Relaxed structures: Co2NiAl

In Co2NiAl, one Ni atom in 8 was replaced by Cu, Pd or Pt. All runs used one cell of 32 atoms, in which the atoms and the lattice relaxed.

Cu substituting for Ni in Co2NiAl (I4/mmm), 1 in 8, spin-polarized, relaxed in PBEsol (VASP):
{"group": "P4/mmm", "cell": {"a": 7.065, "c": 7.028}, "sites": [["Al", "1a", 0, 0, 0], ["Al", "1c", 0.5, 0.5, 0], ["Al", "2f", 0, 0.5, 0], ["Al", "4k", 0.2519, 0.2519, 0.5], ["Co", "8s", 0, 0.2518, 0.2493], ["Co", "8t", 0.2499, 0.5, 0.2497], ["Cu", "1b", 0, 0, 0.5], ["Ni", "1d", 0.5, 0.5, 0.5], ["Ni", "2e", 0, 0.5, 0.5], ["Ni", "4j", 0.2503, 0.2503, 0]]}

Pd substituting for Ni in Co2NiAl (I4/mmm), 1 in 8, spin-polarized, relaxed in PBEsol (VASP):
{"group": "P4/mmm", "cell": {"a": 7.071, "c": 7.094}, "sites": [["Al", "1a", 0, 0, 0], ["Al", "1c", 0.5, 0.5, 0], ["Al", "2f", 0, 0.5, 0], ["Al", "4k", 0.2532, 0.2532, 0.5], ["Co", "8s", 0, 0.2561, 0.2448], ["Co", "8t", 0.2506, 0.5, 0.2496], ["Ni", "1d", 0.5, 0.5, 0.5], ["Ni", "2e", 0, 0.5, 0.5], ["Ni", "4j", 0.2511, 0.2511, 0], ["Pd", "1b", 0, 0, 0.5]]}

Pt substituting for Ni in Co2NiAl (I4/mmm), 1 in 8, spin-polarized, relaxed in PBEsol (VASP):
{"group": "P4/mmm", "cell": {"a": 7.084, "c": 7.08}, "sites": [["Al", "1a", 0, 0, 0], ["Al", "1c", 0.5, 0.5, 0], ["Al", "2f", 0, 0.5, 0], ["Al", "4k", 0.2537, 0.2537, 0.5], ["Co", "8s", 0, 0.256, 0.2447], ["Co", "8t", 0.2506, 0.5, 0.2495], ["Ni", "1d", 0.5, 0.5, 0.5], ["Ni", "2e", 0, 0.5, 0.5], ["Ni", "4j", 0.2511, 0.2511, 0], ["Pt", "1b", 0, 0, 0.5]]}
